Relaxed structures: YSc2Al3N6

One point defect at a time was put into YSc2Al3N6: N vacancy (site 2 of 2); Al vacancy (10-fold site); Y-on-Sc antisite. The perfect cell has 36 atoms. Its lattice was held, and the atoms relaxed.

A neutral N vacancy (site 2 of 2) in YSc2Al3N6 (C2/m), 36-atom cell, relaxed in PBEsol (Quantum ESPRESSO):
35
Lattice="3.5703 3.2725 5.0328 -4.6551 -1.3365 5.0328 3.3316 -5.9456 5.0331" pbc="T T T"
Al 1.651 -2.947 2.564
N 2.413 -4.306 3.741
N -2.663 -1.377 3.864
N 2.565 1.552 3.864
Y 0.74 -1.321 5.011
Al 0.704 -4.348 5.078
Al 3.341 -2.871 5.078
N -1.113 -4.233 6.227
N 4.191 -1.26 6.227
N 1.672 -2.985 6.291
N -1.135 -1.186 6.285
N 1.604 0.349 6.285
Al -0.138 0.245 7.449
Sc -0.257 -2.802 7.547
Sc -2.833 -1.222 7.518
Sc 2.524 -1.244 7.547
Sc 2.521 1.778 7.518
Sc -0.304 -5.828 7.564
Al 2.401 -4.284 7.616
Sc 5.13 -2.784 7.564
N 0.687 -4.378 8.78
N 3.375 -2.872 8.78
N -1.985 -2.803 8.814
N 0.56 -0.999 8.783
N 3.427 0.23 8.814
Al -1.116 -1.126 10.044
Al 1.543 0.364 10.044
Al 1.313 -5.725 10.131
Al 4.197 -4.109 10.131
Y 1.493 -2.665 10.083
Y -1.078 1.924 10.072
N -0.362 -5.577 11.261
N 4.945 -2.603 11.261
N 2.42 -4.318 11.355
N -0.154 0.275 11.355

A neutral Y-on-Sc antisite in YSc2Al3N6 (C2/m), 36-atom cell, relaxed in PBEsol (Quantum ESPRESSO):
36
Lattice="3.5703 3.2725 5.0328 -4.6551 -1.3365 5.0328 3.3316 -5.9456 5.0331" pbc="T T T"
N -0.177 0.305 3.733
N 2.443 -4.252 3.774
N 2.578 1.507 3.905
Al 0.675 -4.396 5.031
Al -1.981 -2.866 5.033
Al 3.361 -2.9 5.039
Y 0.762 -1.329 5.033
Al -1.899 0.198 5.035
Al 0.779 1.708 5.027
Y 3.573 3.247 5.039
N -1.191 -1.281 6.222
N 4.129 -1.261 6.161
N 1.437 -5.802 6.31
N -1.193 -4.256 6.304
N 1.666 -2.984 6.333
N 1.623 0.352 6.322
Sc -0.284 -5.821 7.549
Al 2.253 -4.4 7.549
Sc -0.271 -2.756 7.538
Y 5.143 -2.781 7.549
Sc -2.874 -1.222 7.536
Al -0.007 0.364 7.528
Al -2.85 -4.206 7.57
Sc 2.525 -1.214 7.562
Sc 2.576 1.807 7.56
N 0.631 -4.364 8.789
N -2.01 -2.809 8.776
N 0.556 -1.033 8.767
N 0.816 1.804 8.795
N 3.411 -2.687 8.941
N 3.354 0.253 8.877
Y 1.478 -2.657 10.06
Al -1.121 -1.112 10.066
N -0.337 -5.644 11.191
N 2.478 -4.316 11.325
N -0.178 0.277 11.364
